Relaxed structures: HfZrSi2O8

Hydrostatic pressure was applied to HfZrSi2O8. The atoms and the lattice relaxed at each pressure.

HfZrSi2O8 (I-4m2), at 3 GPa, relaxed in PBEsol:
{"group": "I-4m2", "cell": {"a": 6.566, "c": 5.954}, "sites": [["Hf", "2c", 0, 0.5, 0.25], ["O", "8i", 0, 0.1856, 0.3194], ["O", "8i", 0, 0.3155, 0.9319], ["Si", "2b", 0, 0, 0.5], ["Si", "2d", 0, 0.5, 0.75], ["Zr", "2a", 0, 0, 0]]}

HfZrSi2O8 (I-4m2), at 6 GPa, relaxed in PBEsol:
{"group": "I-4m2", "cell": {"a": 6.535, "c": 5.936}, "sites": [["Hf", "2c", 0, 0.5, 0.25], ["O", "8i", 0, 0.1861, 0.3195], ["O", "8i", 0, 0.3151, 0.9318], ["Si", "2b", 0, 0, 0.5], ["Si", "2d", 0, 0.5, 0.75], ["Zr", "2a", 0, 0, 0]]}

HfZrSi2O8 (I-4m2), at 12 GPa, relaxed in PBEsol:
{"group": "I-4m2", "cell": {"a": 6.48, "c": 5.902}, "sites": [["Hf", "2c", 0, 0.5, 0.25], ["O", "8i", 0, 0.1868, 0.3197], ["O", "8i", 0, 0.3144, 0.9315], ["Si", "2b", 0, 0, 0.5], ["Si", "2d", 0, 0.5, 0.75], ["Zr", "2a", 0, 0, 0]]}
